Relaxed structures from a DFT study of Nb on Hf's site in HfO2 (P21/c)

They can include metastable forms and reference structures, such as a clean host or a free molecule. Learned potentials proposed many of the starting structures, and made any amorphous part.

A periodic cell (Hf23NbO48, charge +1), relaxed in r2SCAN:
72
Lattice="5.9776 -5.1817 -5.2301 5.9776 5.1817 -5.2301 3.3847 0 10.4407" pbc="T T T"
O 8.492 0.878 -7.041
Hf 10.189 -0.235 -6.753
Hf 7.289 -2.795 -6.336
Hf 7.317 2.366 -6.319
O 9.015 -1.739 -6.015
O 10.837 1.268 -5.368
O 6.221 -1.257 -5.115
O 11.329 -1.255 -5.116
O 6.257 3.987 -5.048
O 8.018 -3.515 -4.387
O 8.046 1.725 -4.42
Hf 9.762 2.797 -4.161
Hf 9.792 -2.367 -4.132
Hf 6.872 0.214 -3.701
Hf 11.993 0.219 -3.715
O 8.583 -0.89 -3.426
O 5.353 -3.882 -2.782
O 10.418 1.331 -2.751
O 5.304 1.342 -2.726
O 5.773 -1.345 -2.502
O 10.911 -1.338 -2.51
O 5.811 3.869 -2.501
O 7.584 -4.336 -1.859
O 2.493 0.876 -1.794
O 7.614 0.862 -1.813
O 12.73 0.876 -1.826
Hf 4.213 -0.207 -1.527
Hf 9.334 -0.217 -1.539
Hf 14.439 -0.211 -1.548
Hf 6.437 -2.791 -1.093
Hf 6.449 2.373 -1.093
O 3.046 -1.719 -0.804
O 8.162 -1.735 -0.827
O 8.163 3.462 -0.823
O 4.862 1.259 -0.113
O 9.985 1.257 -0.134
O 5.359 -1.257 0.111
O 10.47 -1.255 0.101
O 7.187 -3.47 0.775
O 7.178 1.726 0.798
O 12.299 1.718 0.785
Hf 8.897 -2.371 1.071
Hf 8.901 2.805 1.079
Nb 0.911 0.243 1.512
Hf 6.008 0.219 1.518
Hf 11.122 0.217 1.507
O 7.719 -0.873 1.798
O 12.834 -0.88 1.81
O 2.532 -0.84 1.778
O 7.729 4.314 1.798
O 9.543 -3.838 2.49
O 4.423 1.333 2.494
O 9.557 1.331 2.481
O 4.87 -1.332 2.711
O 10.039 -1.334 2.715
O 10.033 3.846 2.738
O 6.743 0.868 3.411
Hf 3.356 -0.21 3.709
Hf 8.466 -0.207 3.685
Hf 5.569 -2.806 4.129
Hf 5.584 2.376 4.14
O 7.294 -1.723 4.406
O 7.325 3.455 4.42
O 9.144 -3.937 5.119
O 4.003 1.253 5.102
O 9.125 1.272 5.098
O 4.493 -1.254 5.34
O 6.314 1.731 6.033
Hf 8.023 -2.36 6.29
Hf 8.038 2.809 6.314
Hf 5.141 0.219 6.75
O 6.856 -0.863 7.023

A periodic cell (Hf23NbO48, charge -1, atomic moments summing to 1.6 μB), relaxed in r2SCAN:
72
Lattice="5.9776 -5.1817 -5.2301 5.9776 5.1817 -5.2301 3.3847 0 10.4407" pbc="T T T"
O 8.454 0.843 -7.019
Hf 10.21 -0.206 -6.763
Hf 7.323 -2.829 -6.292
Hf 7.296 2.381 -6.317
O 9.031 -1.721 -6.05
O 10.848 1.25 -5.322
O 6.216 3.873 -5.176
O 6.225 -1.255 -5.109
O 11.345 -1.253 -5.117
O 8.062 -3.408 -4.441
O 8.037 1.731 -4.42
Hf 9.745 -2.375 -4.159
Hf 9.756 2.817 -4.143
Hf 6.872 0.219 -3.71
Hf 11.98 0.217 -3.703
O 8.606 -0.84 -3.429
O 5.205 -3.819 -2.668
O 5.305 1.324 -2.742
O 10.416 1.343 -2.727
O 5.806 -1.33 -2.501
O 10.904 -1.327 -2.494
O 5.763 3.808 -2.489
O 7.611 -4.292 -1.807
O 2.514 0.862 -1.821
O 7.614 0.869 -1.809
O 12.732 0.875 -1.819
Hf 4.223 -0.225 -1.536
Hf 9.331 -0.215 -1.532
Hf 14.462 -0.218 -1.538
Hf 6.432 -2.814 -1.091
Hf 6.433 2.373 -1.097
O 3.063 -1.743 -0.824
O 8.16 -1.719 -0.811
O 8.155 3.464 -0.814
O 4.878 1.252 -0.13
O 9.979 1.258 -0.126
O 5.364 -1.255 0.112
O 10.467 -1.254 0.114
O 7.186 -3.462 0.804
O 7.185 1.723 0.8
O 12.281 1.73 0.801
Hf 8.903 -2.377 1.08
Hf 8.902 2.815 1.07
Nb 0.848 0.218 1.547
Hf 6.008 0.221 1.517
Hf 11.121 0.215 1.528
O 2.632 -0.876 1.802
O 7.724 -0.871 1.796
O 12.826 -0.87 1.794
O 7.725 4.309 1.803
O 9.562 -3.859 2.478
O 4.445 1.34 2.486
O 9.541 1.339 2.482
O 4.937 -1.33 2.724
O 10.029 -1.343 2.724
O 10.05 3.846 2.692
O 6.754 0.874 3.407
Hf 3.342 -0.211 3.667
Hf 8.472 -0.226 3.693
Hf 5.578 -2.807 4.137
Hf 5.578 2.375 4.133
O 7.29 -1.717 4.41
O 7.276 3.48 4.412
O 9.073 -3.902 5.082
O 9.114 1.242 5.092
O 4.007 1.26 5.097
O 4.493 -1.251 5.324
O 6.325 1.727 6.016
Hf 8.059 -2.398 6.306
Hf 8.056 2.835 6.296
Hf 5.159 0.216 6.731
O 6.875 -0.871 7.011

A periodic cell (Hf23NbO48, charge -3), relaxed in r2SCAN:
72
Lattice="5.9776 -5.1817 -5.2301 5.9776 5.1817 -5.2301 3.3847 0 10.4407" pbc="T T T"
O 8.43 0.803 -6.991
Hf 10.233 -0.22 -6.77
Hf 7.336 -2.88 -6.267
Hf 7.301 2.375 -6.338
O 9.039 -1.723 -6.023
O 10.862 1.25 -5.29
O 6.332 3.815 -5.222
O 11.376 -1.251 -5.111
O 6.246 -1.233 -5.111
O 8.074 -3.407 -4.432
O 8.051 1.728 -4.42
Hf 9.733 -2.368 -4.172
Hf 4.721 -2.425 -4.121
Hf 9.745 2.84 -4.146
Nb 6.685 -4.911 -3.744
Hf 6.872 0.23 -3.72
Hf 11.994 0.224 -3.688
O 8.616 -0.828 -3.417
O 5.332 1.336 -2.747
O 10.421 1.356 -2.721
O 5.067 -3.801 -2.592
O 5.841 -1.302 -2.489
O 10.916 -1.313 -2.485
O 5.817 3.803 -2.501
O 2.574 0.88 -1.863
O 7.562 -4.297 -1.834
O 7.635 0.886 -1.81
O 12.747 0.9 -1.827
Hf 4.243 -0.226 -1.555
Hf 9.334 -0.21 -1.528
Hf 14.521 -0.199 -1.497
Hf 6.42 -2.821 -1.106
Hf 6.43 2.378 -1.109
O 3.09 -1.756 -0.841
O 8.16 -1.713 -0.809
O 8.152 3.484 -0.812
O 4.895 1.254 -0.136
O 9.977 1.268 -0.131
O 5.373 -1.248 0.117
O 10.466 -1.247 0.119
O 7.212 -3.477 0.792
O 7.203 1.718 0.791
O 12.28 1.718 0.803
Hf 8.916 -2.38 1.081
Hf 8.915 2.836 1.067
Hf 6.014 0.232 1.514
Hf 11.13 0.211 1.554
O 7.715 -0.884 1.797
O 2.609 -0.846 1.773
O 7.737 4.303 1.823
O 12.759 -0.913 1.859
O 9.599 -3.876 2.449
O 4.454 1.349 2.479
O 9.53 1.348 2.478
O 10.001 -1.36 2.729
O 4.927 -1.32 2.719
O 10.098 3.852 2.661
O 6.77 0.896 3.387
Hf 3.306 -0.193 3.622
Hf 8.483 -0.235 3.706
Hf 5.59 -2.801 4.147
Hf 5.603 2.386 4.139
O 7.261 -1.669 4.425
O 7.285 3.512 4.416
O 8.972 -3.772 5
O 9.118 1.239 5.088
O 4.01 1.273 5.069
O 4.491 -1.238 5.308
O 6.345 1.745 5.991
Hf 8.114 2.929 6.272
Hf 5.201 0.226 6.705
O 6.908 -0.857 7.002

A periodic cell (Hf23NbO48, charge -2, atomic moments summing to 0.8 μB), relaxed in r2SCAN:
72
Lattice="5.9776 -5.1817 -5.2301 5.9776 5.1817 -5.2301 3.3847 0 10.4407" pbc="T T T"
O 8.421 0.811 -6.994
Hf 10.237 -0.215 -6.768
Hf 7.338 -2.836 -6.292
Hf 7.297 2.378 -6.311
O 9.039 -1.735 -6.052
O 10.846 1.249 -5.289
O 6.221 3.882 -5.176
O 6.254 -1.253 -5.116
O 11.368 -1.252 -5.118
O 8.099 -3.422 -4.462
O 8.025 1.745 -4.401
Hf 9.747 -2.376 -4.172
Hf 4.732 -2.429 -4.122
Hf 9.745 2.831 -4.132
Hf 6.874 0.212 -3.707
Hf 11.98 0.225 -3.701
Nb 6.764 -4.886 -3.64
O 8.617 -0.835 -3.43
O 5.306 1.324 -2.743
O 10.417 1.35 -2.713
O 5.061 -3.801 -2.589
O 5.815 -1.292 -2.486
O 10.912 -1.322 -2.489
O 5.801 3.788 -2.509
O 7.581 -4.319 -1.776
O 2.518 0.851 -1.83
O 7.621 0.866 -1.805
O 12.742 0.876 -1.823
Hf 4.225 -0.234 -1.535
Hf 9.335 -0.218 -1.528
Hf 14.477 -0.223 -1.54
Hf 6.412 -2.814 -1.109
Hf 6.433 2.37 -1.102
O 3.06 -1.751 -0.818
O 8.164 -1.727 -0.818
O 8.16 3.458 -0.815
O 4.894 1.248 -0.135
O 9.983 1.255 -0.12
O 5.362 -1.256 0.116
O 10.47 -1.257 0.117
O 7.194 -3.466 0.804
O 7.193 1.715 0.802
O 12.3 1.705 0.797
Hf 8.904 -2.386 1.075
Hf 8.906 2.814 1.067
Hf 6.007 0.219 1.518
Hf 11.132 0.216 1.542
O 7.725 -0.875 1.793
O 12.826 -0.884 1.803
O 2.632 -0.84 1.79
O 7.728 4.302 1.802
O 9.574 -3.871 2.461
O 4.449 1.344 2.487
O 9.534 1.339 2.483
O 10.025 -1.355 2.719
O 4.945 -1.33 2.728
O 10.062 3.838 2.687
O 6.76 0.874 3.406
Hf 3.332 -0.212 3.65
Hf 8.478 -0.237 3.696
Hf 5.583 2.376 4.133
Hf 5.595 -2.812 4.15
O 7.299 -1.715 4.413
O 7.275 3.485 4.415
O 9.065 -3.897 5.046
O 9.113 1.238 5.095
O 4.014 1.256 5.087
O 4.498 -1.256 5.321
O 6.331 1.725 6.011
Hf 8.073 2.842 6.296
Hf 5.181 0.205 6.724
O 6.892 -0.876 7.011

A periodic cell (Hf23NbO48, atomic moments summing to 0.8 μB), relaxed in r2SCAN:
72
Lattice="5.9776 -5.1817 -5.2301 5.9776 5.1817 -5.2301 3.3847 0 10.4407" pbc="T T T"
O 8.481 0.867 -7.036
Hf 10.203 -0.221 -6.757
Hf 7.305 -2.807 -6.324
Hf 7.31 2.373 -6.314
O 9.023 -1.732 -6.029
O 10.848 1.252 -5.345
O 6.224 -1.255 -5.111
O 11.334 -1.264 -5.109
O 6.269 3.931 -5.108
O 8.032 -3.481 -4.427
O 8.051 1.707 -4.427
Hf 9.767 -2.375 -4.143
Hf 9.757 2.809 -4.146
Hf 6.873 0.215 -3.705
Hf 11.989 0.215 -3.707
O 8.588 -0.883 -3.421
O 5.293 -3.855 -2.719
O 5.309 1.339 -2.734
O 10.419 1.333 -2.737
O 5.786 -1.339 -2.499
O 10.907 -1.338 -2.501
O 5.796 3.846 -2.488
O 7.581 -4.338 -1.835
O 2.506 0.87 -1.81
O 7.618 0.865 -1.811
O 12.737 0.873 -1.82
Hf 4.22 -0.215 -1.53
Hf 9.335 -0.219 -1.533
Hf 14.457 -0.215 -1.537
Hf 6.429 -2.803 -1.09
Hf 6.443 2.371 -1.091
O 3.057 -1.729 -0.81
O 8.164 -1.736 -0.822
O 8.159 3.463 -0.81
O 4.871 1.252 -0.12
O 9.986 1.256 -0.127
O 5.364 -1.258 0.113
O 10.47 -1.256 0.108
O 7.189 -3.47 0.789
O 7.184 1.721 0.803
O 12.298 1.721 0.793
Hf 8.9 -2.375 1.074
Hf 8.903 2.809 1.08
Nb 0.897 0.24 1.538
Hf 6.008 0.216 1.519
Hf 11.124 0.217 1.518
O 2.582 -0.887 1.806
O 7.723 -0.874 1.798
O 12.832 -0.875 1.803
O 7.729 4.309 1.805
O 9.555 -3.846 2.484
O 4.433 1.333 2.492
O 9.551 1.335 2.484
O 4.915 -1.334 2.725
O 10.036 -1.335 2.719
O 10.043 3.846 2.718
O 6.75 0.87 3.411
Hf 3.355 -0.222 3.689
Hf 8.471 -0.213 3.691
Hf 5.579 -2.811 4.134
Hf 5.585 2.375 4.141
O 7.299 -1.724 4.409
O 7.309 3.469 4.419
O 9.131 -3.926 5.107
O 4.009 1.253 5.098
O 9.121 1.262 5.096
O 4.495 -1.255 5.334
O 6.327 1.731 6.027
Hf 8.041 -2.379 6.3
Hf 8.059 2.835 6.308
Hf 5.154 0.22 6.739
O 6.865 -0.871 7.018

A periodic cell (Hf23NbO48, charge -3), relaxed in r2SCAN:
72
Lattice="5.9776 -5.1817 -5.2301 5.9776 5.1817 -5.2301 3.3847 0 10.4407" pbc="T T T"
O 8.361 0.801 -7.001
Hf 10.264 -0.155 -6.805
Hf 7.349 -2.821 -6.298
Hf 7.285 2.397 -6.318
O 9.064 -1.739 -6.074
O 10.795 1.258 -5.284
O 6.26 -1.232 -5.157
O 6.167 3.901 -5.195
O 11.377 -1.25 -5.13
O 8.08 -3.399 -4.445
O 8.012 1.773 -4.424
Hf 9.747 -2.365 -4.187
Hf 9.752 2.852 -4.17
Hf 6.866 0.23 -3.731
Hf 11.976 0.238 -3.736
O 8.616 -0.81 -3.465
Nb 6.741 -4.751 -3.368
O 5.294 1.356 -2.762
O 10.42 1.364 -2.728
O 4.781 -3.647 -2.619
O 5.823 -1.25 -2.545
O 10.896 -1.316 -2.512
O 5.821 3.811 -2.543
O 12.754 0.89 -1.853
O 7.915 -4.131 -1.811
O 2.52 0.866 -1.846
O 7.621 0.903 -1.84
Hf 4.242 -0.237 -1.564
Hf 9.317 -0.219 -1.548
Hf 14.488 -0.204 -1.544
Hf 6.398 -2.92 -1.255
Hf 6.432 2.394 -1.125
O 3.035 -1.726 -0.842
O 8.147 -1.683 -0.833
O 8.157 3.505 -0.83
O 4.897 1.266 -0.169
O 9.964 1.262 -0.148
O 5.336 -1.237 0.067
O 10.474 -1.25 0.092
O 7.198 -3.505 0.737
O 12.269 1.716 0.74
O 7.208 1.722 0.759
Hf 8.885 -2.388 1.012
Hf 8.908 2.835 1.045
Hf 6.026 0.217 1.461
Hf 11.124 0.223 1.522
O 7.736 -0.877 1.762
O 12.826 -0.865 1.77
O 2.646 -0.837 1.797
O 7.725 4.3 1.796
O 9.562 -3.864 2.448
O 4.523 1.35 2.436
O 9.516 1.355 2.453
O 10.026 -1.361 2.685
O 5.007 -1.329 2.68
O 10.06 3.855 2.67
O 6.784 0.883 3.374
Hf 3.419 -0.227 3.619
Hf 8.492 -0.23 3.661
Hf 5.591 -2.817 4.111
Hf 5.595 2.381 4.099
O 7.297 -1.703 4.369
O 7.254 3.507 4.383
O 9.108 -3.886 5.068
O 9.099 1.245 5.077
O 4.061 1.261 5.082
O 4.516 -1.257 5.304
O 6.349 1.731 5.985
Hf 8.088 -2.395 6.273
Hf 8.07 2.862 6.265
Hf 5.177 0.23 6.711
O 6.876 -0.858 6.984

A periodic cell (Hf47NbO96, charge +1), relaxed in r2SCAN:
144
Lattice="-4.249 10.3634 -5.2171 -4.249 -10.3634 -5.2171 -6.8419 0 10.4537" pbc="T T T"
Nb -7.586 0.244 -8.922
O -9.115 1.304 -7.986
O -8.665 -1.31 -7.707
O -6.887 0.849 -7.06
O -6.862 -4.312 -7.012
Hf -10.263 -0.227 -6.728
Hf -8.033 -2.804 -6.291
Hf -8.038 2.39 -6.288
O -6.314 -1.715 -6.025
O -6.316 3.448 -6.025
O -4.463 -9.121 -5.312
O -4.494 -3.929 -5.33
O -9.601 1.262 -5.346
O -4.504 1.252 -5.335
O -4.487 6.457 -5.329
O -9.124 -1.256 -5.094
O -7.294 -3.456 -4.405
O -7.287 1.712 -4.422
O -7.288 6.91 -4.396
Hf -5.588 -7.541 -4.133
Hf -10.692 -2.374 -4.116
Hf -5.575 -2.376 -4.123
Hf -5.577 2.811 -4.123
Hf -5.576 7.993 -4.112
Hf -8.474 -4.962 -3.684
Hf -3.356 -4.966 -3.688
Hf -8.465 0.213 -3.688
Hf -3.36 0.218 -3.689
Hf -8.471 5.401 -3.679
Hf -3.359 5.403 -3.684
O -6.751 -6.044 -3.409
O -11.869 -0.867 -3.396
O -6.746 -0.868 -3.408
O -6.751 4.314 -3.406
O -10.04 -3.845 -2.708
O -4.919 -3.849 -2.716
O -10.036 1.331 -2.72
O -4.922 1.339 -2.718
O -4.926 6.53 -2.71
O -4.453 -6.531 -2.484
O -9.554 -1.332 -2.48
O -4.434 -1.336 -2.482
O -9.559 3.848 -2.476
O -4.441 3.853 -2.484
O -7.73 -4.31 -1.791
O -2.612 -4.316 -1.797
O -12.847 0.876 -1.776
O -7.726 0.87 -1.798
O -2.609 0.872 -1.799
O -7.731 6.053 -1.789
Hf -6.013 -5.392 -1.512
Hf -11.122 -0.211 -1.512
Hf -6.007 -0.216 -1.514
Hf -6.013 4.968 -1.51
Hf -8.898 -2.802 -1.072
Hf -3.78 -2.805 -1.072
Hf -8.898 2.373 -1.076
Hf -3.793 2.377 -1.078
Hf -8.907 7.557 -1.071
O -7.185 -6.899 -0.791
O -12.298 -1.719 -0.785
O -7.182 -1.719 -0.792
O -2.036 -1.727 -0.791
O -7.184 3.46 -0.793
O -2.061 3.454 -0.801
O -7.184 8.644 -0.792
O -10.482 -3.912 -0.094
O -5.35 -3.923 -0.105
O -10.48 1.262 -0.099
O -5.354 1.258 -0.105
O -10.474 6.436 -0.099
O -5.357 6.44 -0.104
O -9.99 -6.432 0.132
O -4.869 -6.44 0.126
O -9.992 -1.252 0.133
O -4.867 -1.256 0.129
O -9.994 3.921 0.14
O -4.872 3.925 0.126
O -8.163 -8.644 0.822
O -8.161 -3.459 0.82
O -13.273 -3.449 0.832
O -8.165 1.724 0.82
O -3.036 1.718 0.812
O -8.163 6.909 0.822
O -13.298 1.664 0.864
Hf -6.445 -7.557 1.097
Hf -11.555 -2.383 1.089
Hf -6.441 -2.373 1.1
Hf -11.528 2.818 1.116
Hf -6.443 2.808 1.099
Hf -9.332 -4.963 1.539
Hf -9.335 0.219 1.538
Hf -4.222 0.218 1.537
Hf -9.328 5.403 1.537
O -7.622 -6.058 1.827
O -7.624 -0.87 1.821
O -2.501 -0.872 1.821
O -12.808 -0.838 1.801
O -12.738 4.289 1.829
O -7.615 4.316 1.819
O -10.904 -3.845 2.506
O -5.795 -3.85 2.51
O -10.924 1.333 2.508
O -5.789 1.333 2.509
O -10.903 6.511 2.512
O -10.418 -6.521 2.743
O -10.472 -1.329 2.733
O -5.309 -1.33 2.742
O -10.418 3.844 2.738
O -5.306 3.848 2.738
O -10.425 9.027 2.765
O -8.601 -4.321 3.437
O -8.607 0.863 3.433
O -3.465 0.881 3.421
O -8.592 6.053 3.432
Hf -11.988 -5.393 3.712
Hf -6.882 -5.402 3.713
Hf -11.983 -0.213 3.729
Hf -6.88 -0.216 3.713
Hf -11.986 4.968 3.717
Hf -6.871 4.965 3.708
Hf -9.778 -7.98 4.13
Hf -4.653 2.376 4.147
Hf -9.755 7.548 4.149
Hf -9.772 -2.81 4.152
Hf -9.768 2.375 4.154
O -8.057 -1.724 4.43
O -8.052 3.46 4.427
O -8.061 -6.921 4.455
O -6.225 1.258 5.12
O -10.844 -6.448 5.356
O -10.852 -1.252 5.353
O -5.745 -1.257 5.359
O -10.856 3.934 5.356
O -10.81 9.164 5.415
O -9.028 -3.465 6.043
O -9.033 1.726 6.043
Hf -7.311 -2.378 6.323
Hf -7.312 2.811 6.315
Hf -5.088 0.216 6.761
O -8.482 -0.867 7.045
O -8.482 4.32 7.039
O -6.661 1.341 7.735
Hf -7.745 -0.213 8.925

A periodic cell (Hf47NbO96, charge -1, atomic moments summing to 1.6 μB), relaxed in r2SCAN:
144
Lattice="-4.249 10.3634 -5.2171 -4.249 -10.3634 -5.2171 -6.8419 0 10.4537" pbc="T T T"
Nb -7.65 0.22 -8.89
O -8.718 -1.378 -7.695
O -6.859 -4.317 -7.022
O -6.86 0.89 -7.012
Hf -10.249 -0.215 -6.742
Hf -8.039 -2.816 -6.304
Hf -8.044 2.368 -6.306
O -6.326 -1.721 -6.019
O -6.317 3.466 -6.02
O -4.535 -9.085 -5.344
O -4.492 -3.924 -5.338
O -9.608 1.25 -5.303
O -4.488 1.255 -5.336
O -4.492 6.421 -5.337
O -9.118 -1.26 -5.088
O -7.293 -3.462 -4.405
O -7.295 1.721 -4.404
O -7.292 6.902 -4.411
Hf -5.555 -7.578 -4.124
Hf -10.688 -2.376 -4.126
Hf -5.576 -2.373 -4.134
Hf -5.575 2.801 -4.135
Hf -5.56 8.01 -4.132
Hf -8.461 -4.969 -3.687
Hf -3.352 -4.964 -3.696
Hf -8.472 0.217 -3.684
Hf -3.352 0.213 -3.693
Hf -8.462 5.401 -3.694
Hf -3.352 5.392 -3.699
O -6.744 -6.052 -3.411
O -11.856 -0.869 -3.408
O -6.751 -0.869 -3.41
O -6.749 4.309 -3.413
O -5.019 -9.005 -2.658
O -10.034 -3.851 -2.717
O -4.924 -3.846 -2.725
O -10.036 1.337 -2.71
O -4.924 1.328 -2.725
O -4.92 6.495 -2.731
O -4.424 -6.505 -2.492
O -9.551 -1.338 -2.481
O -4.442 -1.336 -2.492
O -9.547 3.845 -2.488
O -4.438 3.839 -2.492
O -7.725 -4.318 -1.794
O -2.61 -4.309 -1.803
O -12.825 0.864 -1.803
O -7.726 0.866 -1.792
O -2.615 0.864 -1.802
O -7.724 6.044 -1.797
Hf -6.004 -5.403 -1.525
Hf -11.12 -0.223 -1.509
Hf -6.008 -0.219 -1.52
Hf -6.002 4.96 -1.525
Hf -8.903 -2.813 -1.075
Hf -3.785 -2.808 -1.08
Hf -8.901 2.374 -1.074
Hf -3.779 2.369 -1.08
Hf -8.896 7.554 -1.076
O -7.179 -6.909 -0.802
O -12.284 -1.737 -0.801
O -7.183 -1.727 -0.803
O -2.092 -1.706 -0.803
O -7.179 3.456 -0.802
O -2.073 3.462 -0.805
O -7.186 8.633 -0.793
O -10.461 -3.938 -0.109
O -5.356 -3.927 -0.114
O -10.457 1.25 -0.107
O -5.359 1.254 -0.115
O -10.468 6.439 -0.107
O -5.356 6.433 -0.114
O -9.982 -6.443 0.131
O -4.872 -6.435 0.119
O -9.978 -1.259 0.129
O -4.878 -1.256 0.12
O -9.972 3.932 0.121
O -4.87 3.926 0.121
O -8.157 -8.637 0.816
O -13.272 -3.471 0.818
O -8.158 -3.461 0.816
O -8.155 1.721 0.816
O -3.056 1.726 0.814
O -13.25 1.769 0.798
O -8.157 6.899 0.817
Hf -6.435 -7.556 1.092
Hf -11.561 -2.37 1.102
Hf -6.441 -2.375 1.089
Hf -11.567 2.803 1.089
Hf -6.437 2.806 1.089
Hf -9.335 -4.968 1.538
Hf -9.334 0.215 1.535
Hf -4.219 0.216 1.532
Hf -9.335 5.395 1.539
O -7.608 -6.044 1.805
O -12.71 -0.885 1.824
O -7.611 -0.869 1.809
O -2.521 -0.874 1.811
O -12.714 4.338 1.814
O -7.611 4.31 1.809
O -10.899 -3.849 2.509
O -5.781 -3.846 2.494
O -10.892 1.335 2.508
O -5.794 1.336 2.498
O -10.899 6.521 2.504
O -10.415 -6.52 2.741
O -10.401 -1.336 2.743
O -5.308 -1.341 2.731
O -10.411 3.848 2.746
O -5.3 3.844 2.732
O -10.407 9.028 2.719
O -8.586 -4.309 3.425
O -8.586 0.867 3.428
O -3.5 0.851 3.434
O -8.588 6.04 3.428
Hf -11.982 -5.408 3.714
Hf -6.863 -5.396 3.699
Hf -11.999 -0.217 3.69
Hf -6.869 -0.218 3.7
Hf -11.983 4.963 3.711
Hf -6.872 4.96 3.705
Hf -9.765 -2.806 4.146
Hf -9.764 2.371 4.147
Hf -4.65 2.369 4.141
Hf -9.771 7.561 4.148
Hf -9.749 -8.009 4.171
O -8.033 -6.893 4.406
O -8.043 -1.722 4.421
O -8.041 3.452 4.425
O -6.219 1.252 5.111
O -5.731 -1.256 5.337
O -10.86 9.058 5.295
O -10.846 -6.431 5.352
O -10.85 -1.259 5.351
O -10.844 3.915 5.353
O -9.023 -3.452 6.038
O -9.019 1.717 6.041
Hf -7.3 -2.371 6.312
Hf -7.298 2.801 6.321
Hf -5.078 0.215 6.75
O -8.476 -0.872 7.036
O -8.474 4.304 7.037
O -6.645 1.324 7.722
Hf -7.723 -0.221 8.937

A periodic cell (Hf47NbO96, charge -3), relaxed in r2SCAN:
144
Lattice="-4.249 10.3634 -5.2171 -4.249 -10.3634 -5.2171 -6.8419 0 10.4537" pbc="T T T"
Nb -7.791 0.261 -8.937
O -8.684 -1.397 -7.699
O -6.84 -4.305 -7.039
O -6.915 0.878 -7.034
Hf -10.235 -0.23 -6.755
Hf -8.042 -2.825 -6.32
Hf -8.058 2.361 -6.327
O -6.332 -1.716 -6.016
O -6.317 3.459 -6.026
O -4.634 -8.974 -5.415
O -4.493 -3.915 -5.342
O -9.607 1.247 -5.274
O -4.493 1.249 -5.348
O -4.479 6.395 -5.345
O -9.113 -1.265 -5.088
O -7.283 -3.471 -4.412
O -7.283 1.708 -4.417
O -7.276 6.911 -4.414
Hf -5.506 8.095 -4.153
Hf -5.508 -7.605 -4.107
Hf -10.679 -2.385 -4.131
Hf -5.569 -2.37 -4.138
Hf -5.57 2.789 -4.141
Hf -8.438 -4.98 -3.687
Hf -3.349 -4.963 -3.701
Hf -8.467 0.217 -3.692
Hf -3.338 0.204 -3.688
Hf -8.44 5.419 -3.705
Hf -3.354 5.395 -3.702
O -6.734 -6.05 -3.396
O -11.839 -0.879 -3.415
O -6.747 -0.876 -3.407
O -6.745 4.298 -3.417
O -10.025 -3.86 -2.719
O -4.914 -3.837 -2.727
O -10.02 1.334 -2.706
O -4.92 1.32 -2.732
O -4.914 6.488 -2.735
O -5.168 -8.993 -2.578
O -4.399 -6.475 -2.481
O -9.538 -1.344 -2.481
O -4.433 -1.334 -2.488
O -9.543 3.843 -2.492
O -4.435 3.827 -2.492
O -7.717 -4.312 -1.793
O -2.591 -4.294 -1.81
O -12.776 0.872 -1.838
O -7.715 0.869 -1.799
O -2.601 0.872 -1.814
O -7.716 6.041 -1.801
Hf -5.994 -5.411 -1.529
Hf -11.111 -0.233 -1.514
Hf -5.998 -0.219 -1.52
Hf -5.988 4.961 -1.535
Hf -8.903 -2.82 -1.072
Hf -3.761 -2.802 -1.064
Hf -8.897 2.374 -1.078
Hf -3.753 2.359 -1.068
Hf -8.888 7.551 -1.079
O -7.18 -6.908 -0.795
O -12.259 -1.76 -0.822
O -7.185 -1.722 -0.8
O -2.086 -1.681 -0.786
O -7.173 3.455 -0.808
O -2.095 3.5 -0.785
O -7.196 8.622 -0.766
O -10.452 -3.948 -0.11
O -5.351 -3.922 -0.12
O -10.447 1.245 -0.112
O -5.362 1.258 -0.122
O -10.465 6.438 -0.115
O -5.353 6.43 -0.116
O -9.982 -6.451 0.134
O -4.871 -6.432 0.122
O -9.971 -1.266 0.132
O -4.88 -1.252 0.123
O -9.956 3.929 0.114
O -4.869 3.927 0.122
O -8.151 -8.633 0.817
O -13.248 -3.505 0.799
O -8.152 -3.467 0.815
O -8.15 1.716 0.81
O -3.052 1.705 0.816
O -13.235 1.762 0.789
O -8.153 6.883 0.817
Hf -6.427 -7.557 1.094
Hf -6.437 -2.376 1.088
Hf -11.585 -2.349 1.099
Hf -11.581 2.798 1.071
Hf -6.428 2.8 1.081
Hf -9.341 -4.97 1.543
Hf -9.343 0.217 1.533
Hf -9.33 5.383 1.533
Hf -4.212 0.211 1.552
O -7.608 -6.042 1.804
O -12.741 -0.873 1.802
O -7.622 -0.873 1.806
O -12.709 4.341 1.812
O -7.605 4.294 1.806
O -2.595 -0.928 1.886
O -5.772 -3.853 2.485
O -10.897 -3.842 2.503
O -10.901 1.34 2.502
O -5.81 1.334 2.497
O -10.894 6.515 2.493
O -10.409 -6.528 2.738
O -5.338 -1.353 2.736
O -10.414 -1.327 2.738
O -10.407 3.846 2.747
O -5.292 3.837 2.733
O -10.371 9.026 2.69
O -8.582 -4.299 3.422
O -8.588 0.869 3.418
O -8.571 6.018 3.41
O -3.538 0.821 3.468
Hf -12.051 -0.209 3.648
Hf -11.976 -5.425 3.72
Hf -6.862 -5.401 3.694
Hf -6.87 -0.219 3.698
Hf -11.983 4.954 3.712
Hf -6.868 4.951 3.703
Hf -9.776 -2.799 4.142
Hf -9.77 2.363 4.145
Hf -4.644 2.361 4.143
Hf -9.772 7.546 4.13
Hf -9.744 -8.059 4.192
O -8.021 -6.89 4.4
O -8.053 -1.71 4.427
O -8.038 3.445 4.429
O -6.216 1.248 5.11
O -10.742 8.991 5.245
O -10.829 -6.409 5.349
O -10.85 -1.26 5.349
O -5.731 -1.261 5.327
O -10.837 3.898 5.356
O -9.019 -3.452 6.028
O -9.009 1.7 6.03
Hf -7.298 -2.365 6.315
Hf -7.29 2.795 6.331
Hf -5.066 0.207 6.744
O -8.48 4.283 7.045
O -8.47 -0.887 7.06
O -6.619 1.308 7.709
Hf -7.676 -0.213 8.98
